Cubic Sr3CaSO3 from first principles

This crystal was modelled from Sr3CaO4 (Pm-3m) by replacing 25% of the O by S in an ordered pattern.

How was it computed?
HSE06: hybrid DFT (our DFT code), gave the structure
r2SCAN: meta-GGA DFT (our DFT code), relaxed for itself
MACE-MPA-0: machine-learned potential, relaxed for itself

Computing times, on virtual CPUs of a shared AMD EPYC server
Method | k-points | One run
HSE06 (our DFT code) | 5×5×5 | 29 s on 2 CPUs
r2SCAN (our DFT code) | 5×5×5 | 15 s on 1 CPU
rSCAN (VASP) | 5×5×5 | not given
DD-RSH-CAM (our DFT code) | 3×3×3 | 31 s on 1 CPU
MACE-MPA-0 | n/a | under 1 s on 1 CPU
One run is the wall time to compute the 8-atom cell from scratch, at fixed geometry with those k-points, plus any analysis of its bands, orbitals and charges, which differs between methods. One run of DD-RSH-CAM (our DFT code) leaves out the run for its permittivity.

A machine-learned potential finds that this structure, once disturbed, distorts and gains at least 95 meV per atom. The formation energy's elemental references include the S8 molecule.

Where are the atoms?
data_Sr3CaSO3
_symmetry_space_group_name_H-M 'Pm-3m'
_symmetry_Int_Tables_number 221
_cell_length_a 5.388
_cell_length_b 5.388
_cell_length_c 5.388
_cell_angle_alpha 90
_cell_angle_beta 90
_cell_angle_gamma 90
loop_
_atom_site_label
_atom_site_fract_x
_atom_site_fract_y
_atom_site_fract_z
S1 0.5 0.5 0.5
O1 0 0 0.5
Ca1 0 0 0
Sr1 0 0.5 0.5

What does the calculation predict?
Property | HSE06 | r2SCAN | MACE-MPA-0
Band gap (eV) | 4.08 | 3.21 | n/a
Formation energy (eV/atom) | −2.389 | −2.584 | −2.451
Volume per atom (Å³) | 19.56 | 19.62 | 19.82
Bulk modulus (GPa) | n/a | n/a | 67
Harmonic-mean electron mass (m_e) | n/a | 0.494 | n/a
Harmonic-mean hole mass (m_e) | n/a | 0.82 | n/a

In HSE06 the gap is direct. The hybrid DD-RSH-CAM in our DFT code disagrees on the band gap, giving 5.33 eV.

What is known of its stability?
At 0 K, HSE06 finds it unstable, with imaginary vibration at the zone centre (down to 152i cm⁻¹).